Relaxed structures: Ba4Se3Te

In Ba4Se3Te, every Ba atom was replaced by Ca or Sr. Each began in the structure of Ba4Se3Te, and the atoms and the lattice relaxed within its symmetry.

Ba4Se3Te (I4/mmm), relaxed in PBEsol+D3 (GPAW):
{"group": "I4/mmm", "cell": {"a": 6.629, "c": 13.225}, "sites": [["Ba", "4c", 0, 0.5, 0], ["Ba", "4e", 0, 0, 0.2582], ["Se", "2b", 0, 0, 0.5], ["Se", "4d", 0, 0.5, 0.25], ["Te", "2a", 0, 0, 0]]}

Ca4Se3Te (I4/mmm), relaxed in PBEsol (our DFT code):
{"group": "I4/mmm", "cell": {"a": 5.993, "c": 11.943}, "sites": [["Ca", "4c", 0, 0.5, 0], ["Ca", "4e", 0, 0, 0.2591], ["Se", "2b", 0, 0, 0.5], ["Se", "4d", 0, 0.5, 0.25], ["Te", "2a", 0, 0, 0]]}

Sr4Se3Te (I4/mmm), relaxed in r2SCAN (our DFT code):
{"group": "I4/mmm", "cell": {"a": 6.399, "c": 12.756}, "sites": [["Se", "2b", 0, 0, 0.5], ["Se", "4d", 0, 0.5, 0.25], ["Sr", "4c", 0, 0.5, 0], ["Sr", "4e", 0, 0, 0.2586], ["Te", "2a", 0, 0, 0]]}

Sr4Se3Te (I4/mmm), relaxed in PBEsol+D3 (GPAW):
{"group": "I4/mmm", "cell": {"a": 6.275, "c": 12.515}, "sites": [["Se", "2b", 0, 0, 0.5], ["Se", "4d", 0, 0.5, 0.25], ["Sr", "4c", 0, 0.5, 0], ["Sr", "4e", 0, 0, 0.2586], ["Te", "2a", 0, 0, 0]]}

Sr4Se3Te (I4/mmm), held on the lattice of Ba4Se3Te, relaxed in r2SCAN (our DFT code):
{"group": "I4/mmm", "cell": {"a": 6.767, "c": 13.492}, "sites": [["Se", "2b", 0, 0, 0.5], ["Se", "4d", 0, 0.5, 0.25], ["Sr", "4c", 0, 0.5, 0], ["Sr", "4e", 0, 0, 0.2595], ["Te", "2a", 0, 0, 0]]}

Sr4Se3Te (I4/mmm), held on the lattice of Ba4Se3Te, relaxed in PBEsol (our DFT code):
{"group": "I4/mmm", "cell": {"a": 6.662, "c": 13.286}, "sites": [["Se", "2b", 0, 0, 0.5], ["Se", "4d", 0, 0.5, 0.25], ["Sr", "4c", 0, 0.5, 0], ["Sr", "4e", 0, 0, 0.2594], ["Te", "2a", 0, 0, 0]]}
